Relaxed structures from a DFT study of Sr on Si's site in SiO2 (P3221)

They can include metastable forms and reference structures, such as a clean host or a free molecule. Learned potentials proposed many of the starting structures, and made any amorphous part.

A periodic cell (O48Si23Sr, charge -2), relaxed in r2SCAN:
72
Lattice="-4.9196 -8.521 0 -9.8392 0 0 0 0 -10.8317" pbc="T T T"
Si -13.378 -6.214 -10.79
Si -6.201 -1.969 -10.697
O -11.841 -5.985 -10.356
O -9.487 -2.16 -10.44
O -6.943 -5.888 -10.154
O -4.696 -1.709 -10.165
O -2.225 -2.571 -9.831
O -9.354 -6.748 -9.709
O -4.482 -6.505 -9.505
O -7.161 -2.534 -9.523
Si -10.904 -6.766 -9.234
Si -8.737 -2.589 -9.052
Si -3.603 -2.179 -9.083
O -11.405 -8.222 -9.022
Si -5.964 -6.267 -8.89
O -9.174 -4.117 -8.638
O -6.45 -7.672 -8.272
O -4.106 -3.464 -8.263
O -3.355 -0.981 -8.056
O -10.962 -5.817 -7.874
O -9.205 -1.689 -7.872
O -6.057 -5.059 -7.811
Si -10.047 -4.588 -7.347
Si -7.324 -8.519 -7.223
Sr -7.854 -0.008 -7.221
Si -5.128 -3.931 -7.091
O -4.266 -6.825 -6.589
O -10.976 -3.456 -6.633
O -6.041 -2.698 -6.566
O -8.278 -7.534 -6.398
O -9.031 -5.054 -6.169
O -1.539 -0.846 -6.167
O -4.264 -4.406 -5.795
Si -10.886 -2.251 -5.552
Si -8.524 -6.344 -5.36
Si -3.814 -5.935 -5.395
O -6.481 -0.293 -5.417
Si -5.982 -1.751 -5.205
O -12.079 -5.988 -4.918
O -9.402 -2.013 -4.94
O -4.433 -1.77 -4.728
O -7.144 -5.957 -4.613
O -9.613 -6.82 -4.277
O -2.023 -2.633 -4.287
O -6.922 -2.531 -4.086
O -4.568 -6.379 -4.014
Si -11.118 -6.557 -3.746
Si -8.46 -2.304 -3.652
Si -3.454 -2.315 -3.595
Si -6.071 -6.38 -3.485
O -8.987 -3.665 -2.973
O -6.424 -7.859 -2.946
O -11.67 -7.795 -2.884
O -4.132 -3.583 -2.861
O -10.95 -5.387 -2.627
O -8.612 -1.083 -2.584
O -3.316 -1.159 -2.464
O -6.112 -5.308 -2.281
Si -10.002 -4.324 -1.908
Si -7.688 0 -1.805
Si -2.425 -0.001 -1.802
Si -5.082 -4.199 -1.705
O -11.036 -3.216 -1.336
O -8.237 -7.367 -1.14
O -13.529 -7.434 -1.028
O -6.034 -3.135 -0.989
O -9.054 -4.941 -0.751
O -6.756 -0.73 -0.724
O -1.505 -0.665 -0.658
O -4.069 -4.854 -0.637
Si -10.992 -2.148 -0.128
Si -8.375 -6.206 -0.012

A periodic cell (O48Si23Sr), relaxed in r2SCAN:
72
Lattice="-4.9196 -8.521 0 -9.8392 0 0 0 0 -10.8317" pbc="T T T"
Si -3.628 -6.038 -10.812
Si -10.881 -1.909 -10.531
O -7.219 -6.016 -10.307
O -12.009 -5.755 -10.201
O -7.183 -2.649 -9.958
O -4.744 -1.759 -10.046
O -9.645 -6.885 -9.753
O -4.71 -6.47 -9.636
O -2.231 -2.359 -9.557
O -9.572 -1.591 -9.551
Si -11.142 -6.673 -9.122
Si -6.233 -6.249 -9.093
Si -8.394 -2.594 -8.949
Si -3.698 -2.199 -8.907
O -11.91 -7.994 -8.819
O -9.115 -3.993 -8.641
O -6.637 -7.618 -8.289
O -4.053 -3.574 -8.138
O -6.182 -5.056 -8.01
O -10.91 -5.692 -7.816
O -3.603 -0.994 -7.835
Sr -13.886 -8.232 -7.728
O -7.968 -2.017 -7.416
Si -9.927 -4.537 -7.323
Si -7.482 -8.488 -7.189
Si -4.917 -4.505 -7.132
O -6.564 -1.67 -7.094
O -4.087 -5.781 -6.574
O -10.69 -3.291 -6.633
O -1.338 -0.755 -6.454
O -8.83 -5.043 -6.256
O -8.323 -7.603 -6.166
O -5.482 -3.686 -5.876
O -13.131 -8.085 -5.572
Si -1.243 -2.141 -5.584
Si -6.181 -2.267 -5.545
Si -8.401 -6.248 -5.291
Si -13.292 -6.574 -5.231
O -2.692 -2.462 -4.983
O -11.906 -5.81 -4.847
O -6.932 -5.976 -4.708
O -7.499 -2.438 -4.681
O -5.067 -1.478 -4.65
O -10.044 -1.897 -4.393
O -9.439 -6.418 -4.076
O -4.454 -6.34 -3.974
Si -3.793 -2.152 -3.85
Si -10.947 -6.087 -3.586
Si -8.631 -2.026 -3.624
Si -5.967 -6.346 -3.466
O -4.2 -3.544 -3.14
O -6.401 -7.767 -2.84
O -11.416 -7.332 -2.682
O -10.96 -4.714 -2.725
O -3.171 -1.209 -2.693
O -8.312 -0.729 -2.734
O -8.746 -3.28 -2.61
O -6.097 -5.216 -2.32
Si -5.051 -4.076 -1.872
Si -12.421 -8.223 -1.799
Si -9.848 -4.07 -1.754
Si -2.403 -0.084 -1.824
O -5.871 -2.811 -1.334
O -8.445 -7.702 -1.119
O -13.478 -7.252 -1.05
O -9.142 -5.226 -0.935
O -4.12 -4.667 -0.685
O -10.544 -3.088 -0.704
O -6.647 -0.486 -0.671
O -1.462 -0.645 -0.61
Si -8.646 -6.474 -0.098
Si -6.107 -1.866 -0.059

A periodic cell (O48Si23Sr, charge +2, atomic moments summing to 1.7 μB), relaxed in r2SCAN:
72
Lattice="-4.9196 -8.521 0 -9.8392 0 0 0 0 -10.8317" pbc="T T T"
Si -10.77 -1.966 -10.515
O -7.284 -5.927 -10.339
O -12.146 -5.921 -10.087
O -4.603 -1.769 -10.137
O -7.022 -2.633 -9.904
O -9.664 -6.828 -9.731
O -4.807 -6.571 -9.666
O -9.446 -1.573 -9.56
O -2.11 -2.341 -9.495
Si -6.32 -6.239 -9.13
Si -11.061 -6.486 -9.035
Si -8.263 -2.56 -8.942
Si -3.617 -2.201 -8.942
O -11.864 -7.854 -8.562
O -8.972 -3.949 -8.573
O -6.748 -7.603 -8.329
O -4.019 -3.596 -8.222
O -6.192 -5.05 -8.06
Sr -14.151 -8.286 -7.757
O -10.878 -5.505 -7.774
O -3.629 -1.028 -7.823
O -7.896 -1.88 -7.421
Si -9.865 -4.351 -7.265
Si -7.617 -8.416 -7.192
Si -4.933 -4.465 -7.223
O -6.549 -1.464 -7.044
O -10.641 -3.043 -6.732
O -4.105 -5.745 -6.605
O -8.536 -7.455 -6.314
O -1.458 -0.569 -6.344
O -8.898 -4.87 -6.098
O -5.514 -3.633 -5.992
O -13.049 -8.022 -5.598
Si -1.243 -2.014 -5.569
Si -6.144 -2.221 -5.54
Si -13.328 -6.416 -5.256
Si -8.486 -6.196 -5.289
O -11.927 -5.779 -4.853
O -2.619 -2.495 -4.922
O -6.979 -6.057 -4.752
O -7.458 -2.415 -4.681
O -5.001 -1.495 -4.646
O -9.961 -1.758 -4.46
O -4.536 -6.576 -4.066
O -9.494 -6.419 -4.059
Si -3.764 -2.213 -3.823
Si -8.614 -2.073 -3.623
Si -6.055 -6.448 -3.493
Si -10.986 -6.083 -3.548
O -4.204 -3.647 -3.208
O -6.501 -7.837 -2.843
O -11.478 -7.348 -2.7
O -11.073 -4.71 -2.697
O -8.819 -3.367 -2.691
O -8.256 -0.826 -2.683
O -3.194 -1.333 -2.6
O -6.068 -5.293 -2.376
Si -5.047 -4.135 -1.915
Si -12.397 -8.285 -1.774
Si -9.873 -4.15 -1.769
Si -2.39 -0.204 -1.774
O -5.857 -2.86 -1.374
O -9.197 -5.435 -1.122
O -13.494 -7.347 -1.034
O -8.396 -7.878 -0.949
O -4.127 -4.738 -0.713
O -1.333 -0.761 -0.665
O -10.41 -3.235 -0.572
O -6.583 -0.486 -0.623
Si -8.652 -6.533 -0.127
Si -5.996 -1.896 -0.099
Si -3.733 -6.124 -0.002

A periodic cell (O48Si23Sr, charge +4), relaxed in r2SCAN:
72
Lattice="-4.9196 -8.521 0 -9.8392 0 0 0 0 -10.8317" pbc="T T T"
Si -8.471 -6.245 -10.767
Si -1.406 -2.055 -10.791
O -9.656 -2.08 -10.413
O -12.105 -5.971 -10.051
O -7.156 -2.784 -10.138
O -4.785 -1.619 -10.059
O -4.712 -6.867 -10.001
O -7.112 -5.831 -10.032
Si -8.663 -3.253 -9.957
O -9.596 -6.822 -9.781
O -2.289 -2.224 -9.468
Si -11.023 -6.602 -9.08
Si -5.988 -6.551 -9.093
Si -3.781 -2.064 -8.881
O -11.366 -8.175 -8.552
O -6.665 -7.913 -8.566
O -9.055 -3.896 -8.56
O -4.233 -3.458 -8.234
O -12.803 -8.488 -7.972
O -5.589 -5.669 -7.805
O -10.789 -5.726 -7.71
O -3.75 -0.899 -7.702
O -7.841 -1.186 -7.543
Si -7.427 -8.437 -7.266
Si -9.947 -4.359 -7.289
Si -4.987 -4.343 -7.139
O -10.927 -3.213 -6.743
O -6.229 -3.512 -6.504
O -8.217 -7.249 -6.445
O -1.484 -0.635 -6.276
Sr -10.535 -8.01 -6.172
O -8.921 -4.741 -6.097
O -7.361 -1.149 -6.05
O -3.964 -4.661 -5.909
Si -1.24 -2.073 -5.603
Si -8.343 -6.031 -5.354
Si -6.523 -2.453 -5.371
O -5.125 -1.768 -4.788
O -2.545 -2.435 -4.7
O -9.793 -1.958 -4.672
O -6.962 -5.797 -4.624
Si -3.623 -5.128 -4.436
O -9.533 -6.566 -4.331
O -11.902 -5.456 -4.247
O -7.383 -2.887 -4.109
O -4.507 -6.374 -3.953
Si -3.843 -2.139 -3.834
Si -8.771 -2.299 -3.5
Si -10.86 -6.386 -3.393
Si -6.05 -6.405 -3.438
O -4.129 -3.808 -3.303
O -11.449 -7.88 -3.195
O -6.56 -7.861 -3.01
O -3.629 -1.044 -2.677
O -9.347 -3.52 -2.632
O -8.491 -1.015 -2.584
O -6.108 -5.323 -2.223
Si -12.415 -8.44 -1.969
O -10.609 -5.707 -1.96
Si -7.562 -8.491 -1.904
Si -5.027 -4.212 -1.82
Si -10.174 -4.239 -1.501
O -5.65 -2.8 -1.454
O -13.2 -7.161 -1.389
O -8.338 -7.222 -1.208
O -11.386 -3.379 -0.92
O -1.805 -0.738 -0.774
O -4.034 -4.754 -0.697
O -6.635 -0.531 -0.745
O -9.032 -4.597 -0.257
Si -6.061 -1.909 -0.151
Si -3.597 -6.21 -0.116

A periodic cell (O48Si23Sr, charge -1, atomic moments summing to 0.8 μB), relaxed in r2SCAN:
72
Lattice="-4.9196 -8.521 0 -9.8392 0 0 0 0 -10.8317" pbc="T T T"
Si -13.401 -6.215 -10.799
Si -6.184 -1.971 -10.73
O -9.486 -2.173 -10.474
O -11.861 -6.031 -10.34
O -4.696 -1.695 -10.167
O -6.969 -5.891 -10.143
O -2.217 -2.568 -9.83
O -9.37 -6.777 -9.709
O -7.143 -2.564 -9.559
O -4.496 -6.513 -9.505
Si -10.905 -6.749 -9.213
Si -8.715 -2.658 -9.133
Si -3.599 -2.175 -9.091
O -11.431 -8.218 -8.971
Si -5.982 -6.274 -8.899
O -9.177 -4.143 -8.635
O -6.431 -7.68 -8.255
O -4.107 -3.469 -8.282
O -3.365 -0.984 -8.05
O -10.964 -5.82 -7.854
O -9.198 -1.763 -7.929
O -6.046 -5.077 -7.8
Si -10.046 -4.592 -7.326
Si -7.336 -8.519 -7.221
Sr -7.989 -0.016 -7.21
Si -5.126 -3.926 -7.111
O -10.965 -3.433 -6.648
O -6.043 -2.695 -6.584
O -4.249 -6.75 -6.541
O -8.288 -7.529 -6.401
O -1.518 -0.836 -6.18
O -9.033 -5.048 -6.15
O -4.263 -4.376 -5.799
Si -10.901 -2.243 -5.542
O -6.494 -0.298 -5.463
Si -8.519 -6.345 -5.35
Si -3.79 -5.866 -5.321
Si -5.976 -1.77 -5.222
O -12.059 -5.959 -4.884
O -9.409 -2.006 -4.943
O -4.443 -1.744 -4.725
O -7.134 -5.955 -4.616
O -9.61 -6.83 -4.27
O -2.041 -2.631 -4.295
O -6.938 -2.489 -4.1
O -4.566 -6.366 -3.988
Si -11.1 -6.553 -3.714
Si -8.479 -2.305 -3.645
Si -3.465 -2.309 -3.591
Si -6.08 -6.383 -3.471
O -8.989 -3.677 -2.976
O -6.432 -7.866 -2.949
O -11.679 -7.825 -2.915
O -4.135 -3.598 -2.886
O -10.946 -5.411 -2.578
O -8.618 -1.096 -2.566
O -3.33 -1.163 -2.455
O -6.119 -5.311 -2.27
Si -10 -4.321 -1.895
Si -7.696 0.001 -1.806
Si -2.437 0 -1.803
Si -5.078 -4.201 -1.718
O -11.047 -3.212 -1.349
O -8.254 -7.363 -1.148
O -13.537 -7.42 -1.05
O -6.026 -3.11 -1.038
O -9.063 -4.928 -0.723
O -6.768 -0.699 -0.691
O -1.512 -0.655 -0.657
O -4.071 -4.841 -0.631
Si -11.004 -2.143 -0.146
Si -8.393 -6.215 -0.014

A periodic cell (O48Si23Sr, charge +1, atomic moments summing to 0.8 μB), relaxed in r2SCAN:
72
Lattice="-4.9196 -8.521 0 -9.8392 0 0 0 0 -10.8317" pbc="T T T"
Si -3.731 -6.066 -10.824
Si -10.759 -2.053 -10.519
O -7.308 -5.919 -10.311
O -12.133 -5.774 -10.163
O -4.643 -1.805 -10.115
O -7.073 -2.663 -9.952
O -9.733 -6.761 -9.763
O -4.808 -6.492 -9.648
O -2.149 -2.405 -9.552
O -9.479 -1.612 -9.537
Si -6.326 -6.212 -9.107
Si -11.156 -6.461 -9.045
Si -8.272 -2.583 -8.933
Si -3.634 -2.237 -8.939
O -8.96 -3.98 -8.567
O -11.9 -7.777 -8.506
O -6.733 -7.599 -8.333
O -4.042 -3.609 -8.181
O -6.222 -5.036 -8.013
Sr -14.069 -8.259 -7.775
O -10.937 -5.44 -7.801
O -3.581 -1.047 -7.844
O -7.87 -1.894 -7.443
Si -9.886 -4.349 -7.274
Si -7.602 -8.416 -7.201
Si -4.936 -4.497 -7.171
O -6.462 -1.626 -7.089
O -10.595 -2.995 -6.739
O -4.12 -5.798 -6.62
O -8.559 -7.462 -6.356
O -1.465 -0.544 -6.31
O -8.938 -4.886 -6.093
O -5.474 -3.704 -5.89
O -13.021 -8.049 -5.68
Si -1.218 -1.992 -5.563
Si -6.127 -2.264 -5.547
Si -13.324 -6.519 -5.274
Si -8.525 -6.226 -5.307
O -2.593 -2.51 -4.936
O -7.017 -6.118 -4.765
O -11.982 -5.771 -4.81
O -7.443 -2.41 -4.676
O -4.98 -1.499 -4.68
O -9.957 -1.757 -4.426
O -9.535 -6.456 -4.083
O -4.549 -6.542 -4.066
Si -3.744 -2.203 -3.85
Si -8.587 -2.036 -3.615
Si -6.058 -6.423 -3.507
Si -11.007 -6.057 -3.547
O -4.186 -3.613 -3.201
O -6.491 -7.774 -2.76
O -11.008 -4.66 -2.72
O -3.182 -1.28 -2.653
O -8.23 -0.769 -2.698
O -11.471 -7.278 -2.614
O -8.77 -3.304 -2.638
O -6.131 -5.209 -2.451
Si -5.084 -4.097 -1.949
Si -9.795 -4.176 -1.767
Si -2.372 -0.214 -1.756
Si -12.409 -8.241 -1.74
O -5.864 -2.799 -1.41
O -9.11 -5.517 -1.243
O -13.521 -7.33 -0.991
O -8.348 -7.951 -0.828
O -4.202 -4.721 -0.739
O -1.296 -0.895 -0.737
O -6.609 -0.467 -0.59
O -10.306 -3.356 -0.487
Si -8.667 -6.546 -0.115
Si -6.027 -1.889 -0.097

A periodic cell (O48Si23Sr, charge +3, atomic moments summing to 0.9 μB), relaxed in r2SCAN:
72
Lattice="-4.9196 -8.521 0 -9.8392 0 0 0 0 -10.8317" pbc="T T T"
Si -8.476 -6.241 -10.762
Si -1.391 -2.069 -10.783
O -9.643 -2.097 -10.405
O -7.13 -2.81 -10.163
O -12.102 -5.913 -10.092
O -4.739 -6.791 -9.993
O -7.135 -5.828 -9.999
Si -8.636 -3.266 -9.959
O -4.758 -1.653 -10.049
O -9.615 -6.789 -9.797
O -2.28 -2.305 -9.476
Si -11.051 -6.578 -9.091
Si -6.006 -6.528 -9.054
Si -3.764 -2.116 -8.867
O -11.475 -8.06 -8.545
O -6.652 -7.911 -8.53
O -8.996 -3.893 -8.547
O -13.271 -8.32 -8.313
O -4.237 -3.501 -8.221
O -8.549 -0.953 -8.047
O -5.61 -5.669 -7.756
O -10.812 -5.638 -7.76
O -3.711 -0.955 -7.71
Si -9.925 -4.337 -7.291
Si -7.447 -8.455 -7.245
Si -4.975 -4.353 -7.08
O -10.856 -3.147 -6.755
O -8.295 -7.29 -6.467
O -6.147 -3.569 -6.342
Sr -10.767 -8.012 -6.221
O -1.495 -0.607 -6.224
O -8.947 -4.786 -6.084
O -7.262 -1.173 -5.994
O -3.865 -4.719 -5.93
Si -11.011 -2.046 -5.576
Si -8.376 -6.091 -5.359
Si -6.497 -2.367 -5.333
O -6.974 -5.895 -4.65
O -9.72 -1.94 -4.659
O -5.033 -1.77 -4.731
O -2.446 -2.462 -4.648
Si -3.587 -5.136 -4.428
O -9.528 -6.615 -4.303
O -11.875 -5.499 -4.23
O -7.286 -2.947 -4.042
O -4.499 -6.364 -3.948
Si -3.768 -2.137 -3.823
Si -8.677 -2.326 -3.513
Si -10.841 -6.42 -3.365
Si -6.044 -6.409 -3.446
O -4.075 -3.826 -3.304
O -11.443 -7.894 -3.132
O -6.495 -7.866 -2.958
O -9.321 -3.55 -2.671
O -3.536 -1.077 -2.628
O -8.461 -1.063 -2.538
O -6.121 -5.294 -2.259
Si -12.412 -8.465 -1.93
Si -7.51 -8.492 -1.868
O -10.594 -5.711 -1.941
Si -5.022 -4.197 -1.858
Si -10.151 -4.232 -1.528
O -5.614 -2.781 -1.466
O -13.24 -7.212 -1.347
O -8.308 -7.218 -1.201
O -11.358 -3.35 -0.965
O -4.028 -4.757 -0.746
O -1.777 -0.71 -0.701
O -6.616 -0.53 -0.703
O -9.016 -4.584 -0.269
Si -3.6 -6.194 -0.12
Si -6.034 -1.917 -0.145

A periodic cell (O48Si23Sr, charge +4), relaxed in HSE06:
72
Lattice="-4.9196 -8.521 0 -9.8392 0 0 0 0 -10.8317" pbc="T T T"
Si -8.494 -6.261 -10.757
Si -1.409 -2.062 -10.802
O -9.665 -2.093 -10.419
O -7.169 -2.802 -10.151
O -4.738 -6.856 -10.016
O -12.132 -5.978 -10.031
O -7.146 -5.845 -10.016
Si -8.675 -3.268 -9.969
O -4.811 -1.627 -10.033
O -9.631 -6.823 -9.779
O -2.3 -2.23 -9.487
Si -11.048 -6.6 -9.064
Si -5.998 -6.542 -9.092
Si -3.779 -2.061 -8.88
O -6.651 -7.905 -8.55
O -9.064 -3.901 -8.566
O -11.399 -8.158 -8.504
O -4.21 -3.451 -8.218
O -12.771 -8.493 -7.948
O -5.59 -5.649 -7.82
O -10.796 -5.718 -7.706
O -3.733 -0.89 -7.714
O -7.795 -1.165 -7.538
Si -7.412 -8.443 -7.261
Si -9.944 -4.362 -7.292
Si -4.983 -4.337 -7.142
O -10.91 -3.218 -6.734
O -6.222 -3.506 -6.511
O -8.203 -7.272 -6.416
O -1.47 -0.648 -6.282
Sr -10.52 -8.012 -6.166
O -8.905 -4.761 -6.123
O -7.333 -1.136 -6.096
O -3.973 -4.669 -5.91
Si -1.233 -2.079 -5.599
Si -8.342 -6.035 -5.351
Si -6.515 -2.437 -5.39
O -5.12 -1.765 -4.793
O -2.543 -2.434 -4.702
O -9.795 -1.954 -4.665
O -6.974 -5.787 -4.607
Si -3.638 -5.128 -4.433
O -9.55 -6.556 -4.348
O -11.92 -5.463 -4.248
O -7.383 -2.867 -4.139
O -4.524 -6.366 -3.946
Si -3.84 -2.136 -3.84
Si -8.759 -2.286 -3.505
Si -10.87 -6.376 -3.398
Si -6.061 -6.396 -3.426
O -4.131 -3.806 -3.31
O -11.438 -7.869 -3.177
O -6.572 -7.849 -3.001
O -3.625 -1.045 -2.685
O -9.315 -3.505 -2.623
O -8.477 -1.004 -2.596
O -6.114 -5.314 -2.216
Si -12.402 -8.443 -1.963
O -10.594 -5.689 -1.977
Si -7.566 -8.493 -1.901
Si -5.02 -4.216 -1.821
Si -10.162 -4.226 -1.512
O -13.197 -7.18 -1.374
O -5.626 -2.805 -1.443
O -8.35 -7.239 -1.192
O -11.38 -3.377 -0.938
O -1.807 -0.744 -0.781
O -4.015 -4.769 -0.721
O -6.632 -0.551 -0.745
O -9.038 -4.605 -0.261
Si -3.604 -6.22 -0.117
Si -6.068 -1.927 -0.144

A periodic cell (O48Si23Sr, charge +3, net moment 1 μB), relaxed in HSE06:
72
Lattice="-4.9196 -8.521 0 -9.8392 0 0 0 0 -10.8317" pbc="T T T"
Si -8.489 -6.248 -10.76
Si -1.391 -2.083 -10.789
O -9.648 -2.115 -10.404
O -7.136 -2.817 -10.169
O -12.126 -5.903 -10.084
O -4.766 -6.78 -10.014
O -7.163 -5.824 -9.98
Si -8.636 -3.279 -9.967
O -4.771 -1.658 -10.04
O -9.642 -6.786 -9.812
O -2.287 -2.315 -9.488
Si -11.067 -6.562 -9.092
Si -6.015 -6.514 -9.055
Si -3.764 -2.115 -8.873
O -11.494 -8.039 -8.543
O -6.641 -7.899 -8.518
O -8.988 -3.892 -8.549
O -13.332 -8.291 -8.266
O -4.232 -3.49 -8.211
O -8.62 -0.89 -8.044
O -5.602 -5.654 -7.769
O -10.81 -5.622 -7.77
O -3.698 -0.948 -7.729
Si -9.911 -4.338 -7.295
Si -7.438 -8.46 -7.246
Si -4.965 -4.35 -7.076
O -10.833 -3.15 -6.746
O -8.293 -7.312 -6.453
O -6.128 -3.579 -6.318
Sr -10.757 -8.023 -6.234
O -1.486 -0.619 -6.233
O -8.933 -4.804 -6.1
O -7.237 -1.184 -5.997
O -3.852 -4.737 -5.941
Si -11 -2.05 -5.572
Si -8.383 -6.105 -5.361
Si -6.482 -2.364 -5.324
O -9.712 -1.927 -4.657
O -5.015 -1.769 -4.727
O -6.99 -5.907 -4.641
O -2.433 -2.469 -4.646
Si -3.595 -5.141 -4.433
O -9.548 -6.62 -4.32
O -11.889 -5.505 -4.223
O -4.514 -6.361 -3.956
O -7.28 -2.933 -4.035
Si -3.753 -2.138 -3.822
Si -8.669 -2.313 -3.512
Si -10.848 -6.419 -3.368
Si -6.051 -6.407 -3.443
O -4.076 -3.825 -3.313
O -11.438 -7.89 -3.116
O -6.49 -7.861 -2.943
O -9.312 -3.533 -2.667
O -3.518 -1.082 -2.629
O -8.458 -1.056 -2.533
O -6.123 -5.285 -2.267
O -10.574 -5.703 -1.957
Si -12.406 -8.467 -1.922
Si -7.501 -8.498 -1.86
Si -5.017 -4.2 -1.87
Si -10.14 -4.227 -1.536
O -5.599 -2.788 -1.46
O -13.232 -7.219 -1.338
O -8.301 -7.233 -1.184
O -11.353 -3.359 -0.971
O -4.021 -4.767 -0.77
O -1.768 -0.72 -0.699
O -6.614 -0.546 -0.705
O -9.015 -4.59 -0.277
Si -3.61 -6.194 -0.124
Si -6.035 -1.93 -0.145

A periodic cell (O48Si23Sr, charge +2, net moment 2 μB), relaxed in HSE06:
72
Lattice="-4.9196 -8.521 0 -9.8392 0 0 0 0 -10.8317" pbc="T T T"
Si -10.759 -2.023 -10.518
O -7.237 -5.93 -10.342
O -12.129 -5.851 -10.147
O -4.618 -1.79 -10.143
O -7.041 -2.627 -9.887
O -9.647 -6.752 -9.765
O -4.768 -6.556 -9.648
O -2.126 -2.373 -9.525
O -9.469 -1.581 -9.539
Si -11.052 -6.417 -9.097
Si -6.286 -6.235 -9.126
Si -3.62 -2.205 -8.958
Si -8.276 -2.551 -8.919
O -11.857 -7.806 -8.661
O -8.966 -3.94 -8.538
O -6.715 -7.595 -8.327
O -4.019 -3.577 -8.2
O -6.17 -5.05 -8.057
O -3.61 -1.007 -7.872
Sr -14.134 -8.264 -7.756
O -10.892 -5.493 -7.796
O -7.903 -1.836 -7.422
Si -9.876 -4.357 -7.253
Si -7.598 -8.421 -7.21
Si -4.926 -4.456 -7.21
O -6.571 -1.467 -7.02
O -10.657 -3.067 -6.703
O -4.088 -5.735 -6.599
O -1.454 -0.586 -6.362
O -8.529 -7.476 -6.331
O -8.923 -4.904 -6.096
O -5.529 -3.647 -5.977
O -13.064 -7.991 -5.555
Si -1.253 -2.016 -5.561
Si -6.167 -2.233 -5.543
Si -8.505 -6.23 -5.297
Si -13.345 -6.377 -5.22
O -2.635 -2.481 -4.917
O -11.941 -5.766 -4.808
O -7.007 -6.089 -4.749
O -7.477 -2.436 -4.677
O -5.024 -1.494 -4.661
O -9.972 -1.745 -4.456
O -9.518 -6.464 -4.079
O -4.564 -6.526 -4.047
Si -3.792 -2.199 -3.83
Si -8.623 -2.057 -3.623
Si -6.084 -6.44 -3.484
Si -10.981 -6.09 -3.527
O -4.236 -3.625 -3.205
O -6.491 -7.835 -2.82
O -11.467 -7.346 -2.668
O -11.037 -4.725 -2.666
O -8.827 -3.322 -2.665
O -8.25 -0.799 -2.707
O -3.234 -1.301 -2.619
O -6.127 -5.267 -2.392
Si -5.088 -4.131 -1.928
Si -12.398 -8.288 -1.766
Si -9.825 -4.172 -1.753
Si -2.378 -0.232 -1.776
O -5.89 -2.866 -1.365
O -9.078 -5.471 -1.21
O -13.492 -7.358 -1.016
O -8.339 -7.923 -0.878
O -4.168 -4.752 -0.741
O -1.304 -0.873 -0.736
O -6.598 -0.5 -0.617
O -10.335 -3.338 -0.483
Si -8.598 -6.531 -0.144
Si -6.017 -1.907 -0.091
Si -3.727 -6.11 -0.018

A periodic cell (O48Si23Sr, charge +1, net moment 1 μB), relaxed in HSE06:
72
Lattice="-4.9196 -8.521 0 -9.8392 0 0 0 0 -10.8317" pbc="T T T"
Si -3.722 -6.078 -10.83
Si -10.771 -2.067 -10.529
O -7.325 -5.905 -10.28
O -12.146 -5.783 -10.14
O -4.658 -1.803 -10.107
O -7.089 -2.658 -9.947
O -9.756 -6.762 -9.767
O -4.817 -6.497 -9.67
O -2.165 -2.417 -9.573
O -9.498 -1.621 -9.541
Si -6.318 -6.205 -9.106
Si -11.169 -6.466 -9.024
Si -8.289 -2.578 -8.93
Si -3.633 -2.223 -8.945
O -8.959 -3.973 -8.547
O -11.893 -7.762 -8.436
O -6.715 -7.581 -8.321
O -4.039 -3.574 -8.163
O -6.198 -5.025 -8.027
O -3.557 -1.025 -7.871
Sr -14.075 -8.253 -7.826
O -10.942 -5.424 -7.801
O -7.88 -1.867 -7.453
Si -9.887 -4.355 -7.263
Si -7.576 -8.417 -7.205
Si -4.931 -4.477 -7.175
O -6.512 -1.646 -7.085
O -10.602 -3.02 -6.705
O -4.096 -5.761 -6.627
O -8.54 -7.488 -6.346
O -1.438 -0.555 -6.332
O -8.939 -4.915 -6.097
O -5.495 -3.709 -5.893
O -12.965 -8.002 -5.745
Si -6.154 -2.276 -5.552
Si -1.218 -1.989 -5.557
Si -13.312 -6.482 -5.293
Si -8.526 -6.249 -5.308
O -2.607 -2.459 -4.927
O -7.028 -6.131 -4.754
O -11.983 -5.752 -4.787
O -7.468 -2.427 -4.677
O -5.015 -1.504 -4.686
O -9.963 -1.754 -4.416
O -4.553 -6.575 -4.106
O -9.546 -6.49 -4.098
Si -3.768 -2.168 -3.849
Si -8.597 -2.042 -3.607
Si -6.048 -6.434 -3.517
Si -11 -6.07 -3.542
O -4.168 -3.584 -3.187
O -6.468 -7.773 -2.746
O -10.986 -4.683 -2.711
O -3.235 -1.217 -2.665
O -8.222 -0.766 -2.716
O -11.467 -7.29 -2.616
O -8.775 -3.295 -2.619
O -6.102 -5.207 -2.48
Si -5.066 -4.102 -1.953
Si -9.786 -4.188 -1.756
Si -2.375 -0.203 -1.755
Si -12.401 -8.255 -1.743
O -5.863 -2.829 -1.39
O -9.074 -5.516 -1.236
O -13.505 -7.348 -0.985
O -8.323 -7.943 -0.799
O -4.183 -4.742 -0.759
O -1.306 -0.928 -0.764
O -6.606 -0.49 -0.604
O -10.311 -3.377 -0.478
Si -8.668 -6.544 -0.093
Si -6.035 -1.906 -0.092
